Trigonal Si5C3Ge2 from first principles

The starting structure is that of SiC (P3m1), with 2/5 of the C replaced by Ge in one ordered arrangement.

We optimised the atoms and lattice with plane-wave PBE in VASP, keeping the symmetry. For comparison we relaxed it with the machine-learned potential SevenNet-l3i5.

Computing times, on virtual CPUs of a shared server
Method | k-points | One run
PBE (VASP) | 13×13×2 | 2.8 min on 1 CPU
SCAN (VASP) | 13×13×2 | 5.9 min on 1 CPU
SevenNet-l3i5 | n/a | under 1 s on 1 CPU
One run is the wall time to compute the 10-atom cell from scratch, at fixed geometry with those k-points, plus any analysis of its bands, orbitals and charges, which differs between methods.

A machine-learned potential finds that this structure, once disturbed, distorts and gains at least 121 meV per atom. The density of states is a broadened average over interpolated bands, and can be 20% or more from the value at the Fermi level itself. The formation energy's elemental references include diamond-cubic C.

The crystal is trigonal (P3m1). Its primitive cell in fractional coordinates:
a, b, c = 3.083, 3.083, 16.82 Å; α, β, γ = 90°, 90°, 120°
C 0.3333 0.6667 0.9497
C 0.6667 0.3333 0.1004
C 0.6667 0.3333 0.7993
Si 0.3333 0.6667 0.4019
Si 0.3333 0.6667 0.8363
Si 0.6667 0.3333 0.987
Si 0 0 0.1372
Si 0.6667 0.3333 0.6854
Ge 0 0 0.285
Ge 0.3333 0.6667 0.5679

Property | Method and value
Formation energy (eV/atom) | PBE gives 0.135, SevenNet-l3i5 gives 0.082
Volume per atom (Å³) | PBE gives 13.84, SevenNet-l3i5 gives 13.82
Bulk modulus (GPa) | SevenNet-l3i5 gives 96
Density of states at E_F (states/eV per atom) | PBE gives 0.21

It has no band gap in PBE, and the states at the Fermi level are mainly Ge p and Si p.

At 0 K, SevenNet-l3i5 finds it unstable, with imaginary vibration in a supercell of 40 atoms (down to 98i cm⁻¹). In PBE it is unstable against its elements.